Relaxed structures: V12NiSi3

One point defect at a time was put into V12NiSi3: Si vacancy (site 2 of 2); Si-on-V antisite (site 1 of 5). The perfect cell has 32 atoms. Its lattice was held, and the atoms relaxed.

V12NiSi3 (Pmmm), relaxed in r2SCAN:
{"group": "Pmmm", "cell": {"a": 4.643, "b": 4.676, "c": 9.351}, "sites": [["Ni", "1f", 0.5, 0.5, 0], ["Si", "1h", 0.5, 0.5, 0.5], ["Si", "2q", 0, 0, 0.2505], ["V", "2m", 0, 0.2528, 0], ["V", "2n", 0, 0.2443, 0.5], ["V", "2s", 0.5, 0, 0.1175], ["V", "2s", 0.5, 0, 0.3694], ["V", "4x", 0.2485, 0.5, 0.2495]]}

V12NiSi3 (Pmmm), relaxed in PBEsol:
{"group": "Pmmm", "cell": {"a": 4.618, "b": 4.648, "c": 9.296}, "sites": [["Ni", "1f", 0.5, 0.5, 0], ["Si", "1h", 0.5, 0.5, 0.5], ["Si", "2q", 0, 0, 0.2506], ["V", "2m", 0, 0.2532, 0], ["V", "2n", 0, 0.2441, 0.5], ["V", "2s", 0.5, 0, 0.118], ["V", "2s", 0.5, 0, 0.3696], ["V", "4x", 0.2482, 0.5, 0.2489]]}

A neutral Si vacancy (site 2 of 2) in V12NiSi3 (Pmmm), 32-atom cell, relaxed in r2SCAN:
{"group": "Fmm2", "cell": {"a": 9.286, "b": 9.352, "c": 18.701}, "sites": [["Ni", "8b", 0.25, 0.25, 0.4995], ["Si", "4a", 0, 0, 0.1274], ["Si", "4a", 0, 0, 0.3733], ["Si", "4a", 0, 0, 0.6235], ["Si", "8b", 0.25, 0.25, 0.2492], ["V", "8c", 0, 0.1195, 0.7476], ["V", "8c", 0, 0.123, 0.003], ["V", "8c", 0, 0.1267, 0.2506], ["V", "8c", 0, 0.1284, 0.4984], ["V", "8d", 0.2388, 0, 0.4412], ["V", "8d", 0.2455, 0, 0.0592], ["V", "8d", 0.2477, 0, 0.8168], ["V", "8d", 0.2493, 0, 0.6863], ["V", "16e", 0.1245, 0.25, 0.1245], ["V", "16e", 0.1265, 0.2427, 0.3748]]}

A neutral Si vacancy (site 2 of 2) in V12NiSi3 (Pmmm), 32-atom cell, relaxed in PBEsol:
{"group": "Fmm2", "cell": {"a": 9.236, "b": 9.297, "c": 18.592}, "sites": [["Ni", "8b", 0.25, 0.25, 0.4997], ["Si", "4a", 0, 0, 0.1271], ["Si", "4a", 0, 0, 0.373], ["Si", "4a", 0, 0, 0.6241], ["Si", "8b", 0.25, 0.25, 0.2494], ["V", "8c", 0, 0.1197, 0.7485], ["V", "8c", 0, 0.1233, 0.0021], ["V", "8c", 0, 0.1261, 0.2503], ["V", "8c", 0, 0.1286, 0.4982], ["V", "8d", 0.2397, 0, 0.441], ["V", "8d", 0.2457, 0, 0.0592], ["V", "8d", 0.2467, 0, 0.8168], ["V", "8d", 0.2496, 0, 0.6864], ["V", "16e", 0.1245, 0.25, 0.6243], ["V", "16e", 0.1261, 0.244, 0.3751]]}

A neutral Si-on-V antisite (site 1 of 5) in V12NiSi3 (Pmmm), 32-atom cell, relaxed in r2SCAN:
{"group": "Fmm2", "cell": {"a": 9.286, "b": 18.701, "c": 9.352}, "sites": [["Ni", "8d", 0.2491, 0, 0.7469], ["Si", "4a", 0, 0, 0.1306], ["Si", "8b", 0.25, 0.25, 0.2488], ["Si", "8c", 0, 0.1245, 0.5005], ["Si", "8c", 0, 0.1289, 0.9967], ["V", "4a", 0, 0, 0.3853], ["V", "4a", 0, 0, 0.6299], ["V", "4a", 0, 0, 0.8722], ["V", "8c", 0, 0.2478, 0.3748], ["V", "8c", 0, 0.2488, 0.6228], ["V", "16e", 0.1247, 0.126, 0.7502], ["V", "16e", 0.1253, 0.1235, 0.2513], ["V", "16e", 0.2484, 0.0596, 0.0006], ["V", "16e", 0.2496, 0.1846, 0.4982]]}

A neutral Si-on-V antisite (site 1 of 5) in V12NiSi3 (Pmmm), 32-atom cell, relaxed in PBEsol:
{"group": "Fmm2", "cell": {"a": 9.236, "b": 18.592, "c": 9.297}, "sites": [["Ni", "8d", 0.2491, 0, 0.7475], ["Si", "4a", 0, 0, 0.1306], ["Si", "8b", 0.25, 0.25, 0.2488], ["Si", "8c", 0, 0.1246, 0.5007], ["Si", "8c", 0, 0.1289, 0.9965], ["V", "4a", 0, 0, 0.3852], ["V", "4a", 0, 0, 0.6303], ["V", "4a", 0, 0, 0.8717], ["V", "8c", 0, 0.2479, 0.3749], ["V", "8c", 0, 0.2489, 0.6227], ["V", "16e", 0.1247, 0.1235, 0.2511], ["V", "16e", 0.1248, 0.1255, 0.7502], ["V", "16e", 0.2485, 0.0598, 0.0004], ["V", "16e", 0.2496, 0.1848, 0.4983]]}
